Relaxed structures: SrCuAs

In SrCuAs, a fraction x of the Cu atoms was replaced by Ag. Every composition used one cell of 9 atoms with 3 of these sites, and the atoms and the lattice relaxed.

SrCuAs (P-6m2), relaxed in BEEF-vdW (VASP):
{"group": "P-6m2", "cell": {"a": 4.29, "c": 4.409}, "sites": [["As", "1f", "2/3", "1/3", 0.5], ["Cu", "1d", "1/3", "2/3", 0.5], ["Sr", "1a", 0, 0, 0]]}

SrCuAs (P-6m2), relaxed in r2SCAN+D3(BJ) (our DFT code):
{"group": "P-6m2", "cell": {"a": 4.185, "c": 4.342}, "sites": [["As", "1f", "2/3", "1/3", 0.5], ["Cu", "1d", "1/3", "2/3", 0.5], ["Sr", "1a", 0, 0, 0]]}

Sr3Cu2AgAs3 (R32), relaxed in PBEsol (our DFT code):
{"group": "R32", "cell": {"a": 7.371, "c": 13.032}, "sites": [["Ag", "3b", 0, 0, 0.5], ["As", "9e", 0, 0.3491, 0.5], ["Cu", "6c", 0, 0, 0.1674], ["Sr", "9d", 0, 0.6679, 0]]}

Sr3Cu2AgAs3 (R32), relaxed in BEEF-vdW (VASP):
{"group": "R32", "cell": {"a": 7.598, "c": 13.233}, "sites": [["Ag", "3a", 0, 0, 0], ["As", "9d", 0, 0.3497, 0], ["Cu", "6c", 0, 0, 0.3324], ["Sr", "9e", 0, 0.6689, 0.5]]}

Sr3Cu2AgAs3 (R32), relaxed in r2SCAN+D3(BJ) (our DFT code):
{"group": "R32", "cell": {"a": 7.411, "c": 13.002}, "sites": [["Ag", "3a", 0, 0, 0], ["As", "9d", 0, 0.3496, 0], ["Cu", "6c", 0, 0, 0.3327], ["Sr", "9e", 0, 0.6677, 0.5]]}

Sr3Cu2AgAs3 (R32), relaxed in HSE06 (our DFT code):
{"group": "R32", "cell": {"a": 7.502, "c": 13.116}, "sites": [["Ag", "3b", 0, 0, 0.5], ["As", "9e", 0, 0.3482, 0.5], ["Cu", "6c", 0, 0, 0.1673], ["Sr", "9d", 0, 0.6686, 0]]}

Sr3CuAg2As3 (R32), relaxed in PBEsol (our DFT code):
{"group": "R32", "cell": {"a": 7.529, "c": 12.987}, "sites": [["Ag", "6c", 0, 0, 0.3347], ["As", "9d", 0, 0.3167, 0], ["Cu", "3a", 0, 0, 0], ["Sr", "9e", 0, 0.6642, 0.5]]}

Sr3CuAg2As3 (R32), relaxed in r2SCAN+D3(BJ) (our DFT code):
{"group": "R32", "cell": {"a": 7.574, "c": 12.952}, "sites": [["Ag", "6c", 0, 0, 0.3346], ["As", "9d", 0, 0.316, 0], ["Cu", "3a", 0, 0, 0], ["Sr", "9e", 0, 0.6643, 0.5]]}

Sr3CuAg2As3 (R32), relaxed in HSE06 (our DFT code):
{"group": "R32", "cell": {"a": 7.651, "c": 13.107}, "sites": [["Ag", "6c", 0, 0, 0.3347], ["As", "9d", 0, 0.3176, 0], ["Cu", "3a", 0, 0, 0], ["Sr", "9e", 0, 0.6634, 0.5]]}

SrAgAs (P-6m2), relaxed in r2SCAN+D3(BJ) (our DFT code):
{"group": "P-6m2", "cell": {"a": 4.466, "c": 4.299}, "sites": [["Ag", "1d", "1/3", "2/3", 0.5], ["As", "1f", "2/3", "1/3", 0.5], ["Sr", "1a", 0, 0, 0]]}
